Relaxed structures: TiIrSi2

The outermost plane of Si on both faces of a (010) film of TiIrSi2 was replaced by Al or Ge. The film has 16 atoms in its cell. They relaxed, at the in-plane lattice that an earlier step gave it.

A (010) film of TiIrSi2, about 9 Å thick (on the ordered crystal's own axes), relaxed in PBEsol (Quantum ESPRESSO):
16
Lattice="6.2823 0 0 0 3.8236 0 0 0 21.5034" pbc="T T F"
Si 2.777 0 6.382
Ir 1.34 1.912 7.032
Ti 5.136 0 7.831
Si 3.55 1.912 7.752
Ti 1.995 0 8.919
Si 0.194 1.912 9.024
Ir 4.211 1.912 10.087
Si 5.925 0 10.321
Si 2.783 0 11.183
Ir 1.07 1.912 11.416
Si 3.336 1.912 12.479
Ti 5.137 0 12.584
Ti 1.995 0 13.672
Si 0.409 1.912 13.751
Ir 4.481 1.912 14.471
Si 5.918 0 15.121

A (010) film of TiIrSi2, about 9 Å thick (on the ordered crystal's own axes), relaxed in PBE (CP2K):
16
Lattice="6.2823 0 0 0 3.8236 0 0 0 21.5034" pbc="T T F"
Si 2.758 0 6.298
Ir 1.319 1.912 6.969
Si 3.547 1.912 7.696
Ti 5.146 0 7.767
Ti 2.02 0 8.909
Si 0.221 1.912 9.007
Ir 4.216 1.912 10.054
Si 5.902 0 10.3
Si 2.761 0 11.203
Ir 1.075 1.912 11.449
Si 3.362 1.912 12.497
Ti 5.161 0 12.594
Ti 2.005 0 13.736
Si 0.406 1.912 13.807
Ir 4.461 1.912 14.535
Si 5.899 0 15.205

A (010) film of TiIrSi2, about 9 Å thick (on the ordered crystal's own axes), with Al for the outermost Si, relaxed in PBEsol (Quantum ESPRESSO):
16
Lattice="6.2823 0 0 0 3.8236 0 0 0 21.7534" pbc="T T F"
Al 2.652 0 6.319
Ir 1.281 1.912 7.165
Si 3.56 1.912 7.813
Ti 5.195 0 7.994
Ti 2.035 0 9.011
Si 0.217 1.912 9.2
Ir 4.236 1.912 10.2
Si 5.954 0 10.472
Si 2.812 0 11.281
Ir 1.095 1.912 11.553
Si 3.358 1.912 12.553
Ti 5.176 0 12.742
Ti 2.054 0 13.759
Si 0.419 1.912 13.94
Ir 4.422 1.912 14.589
Al 5.793 0 15.434

A (010) film of TiIrSi2, about 9 Å thick (on the ordered crystal's own axes), with Al for the outermost Si, relaxed in PBE (CP2K):
16
Lattice="6.2823 0 0 0 3.8236 0 0 0 21.7534" pbc="T T F"
Al 2.595 0 6.245
Ir 1.247 1.912 7.09
Si 3.556 1.912 7.741
Ti 5.209 0 7.936
Ti 2.079 0 9.011
Si 0.26 1.912 9.186
Ir 4.247 1.912 10.162
Si 5.936 0 10.447
Si 2.795 0 11.307
Ir 1.106 1.912 11.591
Si 3.401 1.912 12.567
Ti 5.22 0 12.743
Ti 2.068 0 13.817
Si 0.415 1.912 14.012
Ir 4.388 1.912 14.663
Al 5.736 0 15.509

A (010) film of TiIrSi2, about 9 Å thick (on the ordered crystal's own axes), with Ge for the outermost Si, relaxed in PBEsol (Quantum ESPRESSO):
16
Lattice="6.2823 0 0 0 3.8236 0 0 0 21.7534" pbc="T T F"
Ge 2.871 0 6.31
Ir 1.308 1.912 7.221
Si 3.558 1.912 7.869
Ti 5.177 0 7.986
Ti 1.959 0 8.971
Si 0.161 1.912 9.198
Ir 4.187 1.912 10.209
Si 5.909 0 10.498
Si 2.768 0 11.255
Ir 1.046 1.912 11.544
Si 3.302 1.912 12.556
Ti 5.1 0 12.782
Ti 2.035 0 13.768
Si 0.417 1.912 13.884
Ir 4.449 1.912 14.532
Ge 6.012 0 15.443

A (010) film of TiIrSi2, about 9 Å thick (on the ordered crystal's own axes), with Ge for the outermost Si, relaxed in PBE (CP2K):
16
Lattice="6.2823 0 0 0 3.8236 0 0 0 21.7534" pbc="T T F"
Ge 2.854 0 6.174
Ir 1.281 1.912 7.159
Si 3.551 1.912 7.811
Ti 5.189 0 7.936
Ti 1.989 0 8.952
Si 0.186 1.912 9.188
Ir 4.19 1.912 10.181
Si 5.889 0 10.486
Si 2.748 0 11.268
Ir 1.048 1.912 11.573
Si 3.327 1.912 12.566
Ti 5.13 0 12.801
Ti 2.048 0 13.817
Si 0.41 1.912 13.942
Ir 4.422 1.912 14.594
Ge 5.995 0 15.579
